Relaxed structures: Sr2GaSbP

Films of Sr2GaSbP with (010) faces were cut to different thicknesses. Each has the bulk's composition, and bare surfaces. Indices refer to the conventional cell of the ordered crystal (P21/m). The in-plane lattice was held at the bulk's, and all atoms relaxed.

Sr2GaSbP (P21/m), relaxed in PBEsol:
{"group": "P2_1/m", "cell": {"a": 7.275, "b": 4.411, "c": 9.489, "beta": 106.89}, "sites": [["Ga", "2e", 0.4882, 0.25, 0.2411], ["P", "2e", 0.1631, 0.25, 0.1812], ["Sb", "2e", 0.2986, 0.25, 0.6964], ["Sr", "2e", 0.2103, 0.75, 0.3975], ["Sr", "2e", 0.2395, 0.75, 0.9835]]}

The (010) surface of Sr2GaSbP (P21/m), 4.4 Å film, relaxed in r2SCAN:
10
Lattice="9.7116 -0.0452 0 -2.1976 7.06 0 0 0 15.2061" pbc="T T F"
Ga 1.741 3.217 6.262
P 1.14 1.058 6.415
Sb 6.148 2.356 6.725
Sr -1.42 5.225 6.651
Sr 4.055 5.728 6.851
Sr 3.459 1.287 8.355
Sb 1.366 4.659 8.481
Sr 8.934 1.789 8.556
P 6.374 5.957 8.791
Ga 5.773 3.798 8.944

The (010) surface of Sr2GaSbP (P21/m), 4.4 Å film, relaxed in PBEsol:
10
Lattice="9.4867 0.0022 0 -2.1127 6.9641 0 0 0 15.2061" pbc="T T F"
Ga 1.792 3.154 6.26
P 1.092 1.015 6.451
Sr -1.33 5.116 6.648
Sb 5.951 2.38 6.716
Sr 4.004 5.708 6.798
Sr 3.37 1.259 8.408
Sb 1.423 4.586 8.49
Sr 8.704 1.85 8.558
P 6.282 5.952 8.755
Ga 5.582 3.812 8.946

The (010) surface of Sr2GaSbP (P21/m), 6.6 Å film, relaxed in r2SCAN:
15
Lattice="9.7116 -0.0452 0 -2.1976 7.06 0 0 0 17.4122" pbc="T T F"
Ga 1.787 3.24 6.175
Sb 5.949 2.503 6.37
P 1.22 1.117 6.503
Sr -1.399 5.29 6.609
Sr 3.996 5.625 6.607
Sr 3.378 1.323 8.706
Sr 8.933 1.647 8.706
Ga 6.008 3.534 8.706
Sb 1.4 4.742 8.706
P 6.129 5.851 8.706
Sr -1.399 5.29 10.803
Sr 3.996 5.625 10.805
P 1.22 1.117 10.909
Sb 5.949 2.503 11.042
Ga 1.787 3.24 11.237

The (010) surface of Sr2GaSbP (P21/m), 6.6 Å film, relaxed in PBEsol:
15
Lattice="9.4867 0.0022 0 -2.1127 6.9641 0 0 0 17.4122" pbc="T T F"
Ga 2.05 3.128 6.189
Sb 5.595 2.547 6.361
P 1.189 1.072 6.5
Sr -1.338 5.201 6.647
Sr 3.895 5.68 6.631
Sr 3.29 1.213 8.706
Sr 8.781 1.714 8.706
Ga 5.768 3.556 8.706
Sb 1.437 4.641 8.706
P 6.017 5.863 8.706
Sr -1.338 5.201 10.765
Sr 3.895 5.68 10.782
P 1.189 1.072 10.912
Sb 5.595 2.547 11.051
Ga 2.05 3.128 11.223

The (010) surface of Sr2GaSbP (P21/m), 8.8 Å film, relaxed in r2SCAN:
20
Lattice="9.7116 -0.0452 0 -2.1976 7.06 0 0 0 19.6183" pbc="T T F"
Ga 2.078 3.011 5.78
P 1.331 0.979 6.362
Sb 6.065 2.346 6.438
Sr -1.319 5.189 6.61
Sr 4.04 5.479 6.613
Sr 9.049 1.554 8.512
Sr 3.386 1.263 8.61
Sb 1.426 4.796 8.604
Ga 6.102 3.471 8.719
P 6.203 5.748 8.704
P 1.311 1.267 10.915
Ga 1.412 3.544 10.9
Sb 6.088 2.219 11.014
Sr 4.129 5.752 11.008
Sr -1.535 5.461 11.107
Sr 3.474 1.535 13.005
Sr 8.833 1.826 13.008
Sb 1.449 4.669 13.181
P 6.183 6.036 13.257
Ga 5.436 4.003 13.838

The (010) surface of Sr2GaSbP (P21/m), 8.8 Å film, relaxed in PBEsol:
20
Lattice="9.4867 0.0022 0 -2.1127 6.9641 0 0 0 19.6183" pbc="T T F"
Ga 2.167 3.011 5.907
P 1.331 0.971 6.432
Sb 5.84 2.388 6.429
Sr -1.252 5.125 6.632
Sr 3.972 5.531 6.625
Sr 8.85 1.628 8.545
Sb 1.448 4.711 8.604
Sr 3.33 1.254 8.676
Ga 5.935 3.497 8.711
P 6.102 5.77 8.687
P 1.272 1.197 10.931
Ga 1.439 3.469 10.908
Sr 4.044 5.712 10.942
Sb 5.926 2.256 11.015
Sr -1.476 5.338 11.073
Sr 3.402 1.435 12.993
Sr 8.626 1.841 12.987
Sb 1.534 4.579 13.19
P 6.043 5.995 13.186
Ga 5.207 3.955 13.712
